Relaxed structures: P

Hydrostatic pressure was applied to P. The atoms and the lattice relaxed at each pressure.

P (R-3m), relaxed in PBEsol+D3(BJ) (VASP):
{"group": "R-3m", "cell": {"a": 7.382, "c": 10.092}, "sites": [["P", "6c", 0, 0, 0.1691], ["P", "18h", 0.0998, 0.1996, 0.6527]]}

P (R-3m), at 2 GPa, relaxed in PBEsol+D3(BJ) (VASP):
{"group": "R-3m", "cell": {"a": 7.026, "c": 9.77}, "sites": [["P", "6c", 0, 0, 0.167], ["P", "18h", 0.1059, 0.2119, 0.6491]]}

P (R-3m), at 2 GPa, relaxed in LDA (CP2K):
{"group": "R-3m", "cell": {"a": 7.334, "c": 10.079}, "sites": [["P", "6c", 0, 0, 0.17], ["P", "18h", 0.1004, 0.2008, 0.6518]]}

P (R-3m), at 4 GPa, relaxed in PBEsol+D3(BJ) (VASP):
{"group": "R-3m", "cell": {"a": 6.848, "c": 9.582}, "sites": [["P", "6c", 0, 0, 0.1656], ["P", "18h", 0.1093, 0.2187, 0.6468]]}
